Relaxed structures: GeSiO4

Biaxial strain was applied to GeSiO4 in the (001) plane. Positive strain is tensile. Indices refer to the conventional cell of the ordered crystal (C2). The atoms and the rest of the lattice relaxed, so that the only stress is the imposed one.

GeSiO4 (C2), relaxed in PBE (VASP):
{"group": "C2", "cell": {"a": 5.045, "b": 8.994, "c": 8.531, "beta": 91.32}, "sites": [["Ge", "4c", 0.0938, 0.3352, 0.194], ["O", "2a", 0, 0.3698, 0], ["O", "2b", 0, 0.6573, 0.5], ["O", "4c", 0.1582, 0.6983, 0.7985], ["O", "4c", 0.1765, 0.289, 0.6901], ["O", "4c", 0.2238, 0.5025, 0.2691], ["Si", "4c", 0.0941, 0.6615, 0.3201]]}

GeSiO4 (C2), -0.75% biaxial strain in the (001) plane, relaxed in PBE (VASP):
{"group": "C2", "cell": {"a": 5.007, "b": 8.927, "c": 8.547, "beta": 91.3}, "sites": [["Ge", "4c", 0.0948, 0.3354, 0.1935], ["O", "2a", 0, 0.3703, 0], ["O", "2b", 0, 0.6557, 0.5], ["O", "4c", 0.1588, 0.6957, 0.7985], ["O", "4c", 0.1775, 0.2919, 0.6894], ["O", "4c", 0.2307, 0.5027, 0.2686], ["Si", "4c", 0.0954, 0.6613, 0.3206]]}

GeSiO4 (C2), +0.75% biaxial strain in the (001) plane, relaxed in PBE (VASP):
{"group": "C2", "cell": {"a": 5.082, "b": 9.062, "c": 8.52, "beta": 91.32}, "sites": [["Ge", "4c", 0.0923, 0.335, 0.1945], ["O", "2a", 0, 0.369, 0], ["O", "2b", 0, 0.6587, 0.5], ["O", "4c", 0.158, 0.701, 0.7981], ["O", "4c", 0.1761, 0.2861, 0.6909], ["O", "4c", 0.2162, 0.5025, 0.2692], ["Si", "4c", 0.0924, 0.6616, 0.3196]]}

GeSiO4 (C2), +1.5% biaxial strain in the (001) plane, relaxed in PBE (VASP):
{"group": "C2", "cell": {"a": 5.12, "b": 9.13, "c": 8.511, "beta": 91.35}, "sites": [["Ge", "4c", 0.0906, 0.3348, 0.1949], ["O", "2a", 0, 0.3686, 0], ["O", "2b", 0, 0.6606, 0.5], ["O", "4c", 0.158, 0.7037, 0.7978], ["O", "4c", 0.1757, 0.2829, 0.6921], ["O", "4c", 0.208, 0.5022, 0.2699], ["Si", "4c", 0.0905, 0.6618, 0.3192]]}

GeSiO4 (C2), +1.5% biaxial strain in the (001) plane, other dimensions held, relaxed in PBE (VASP):
{"group": "C2", "cell": {"a": 5.12, "b": 9.13, "c": 8.53, "beta": 91.34}, "sites": [["Ge", "4c", 0.089, 0.3349, 0.1948], ["O", "2a", 0, 0.3682, 0], ["O", "2b", 0, 0.6604, 0.5], ["O", "4c", 0.1602, 0.7034, 0.7969], ["O", "4c", 0.1779, 0.2833, 0.6928], ["O", "4c", 0.2064, 0.5023, 0.2696], ["Si", "4c", 0.089, 0.6619, 0.3193]]}
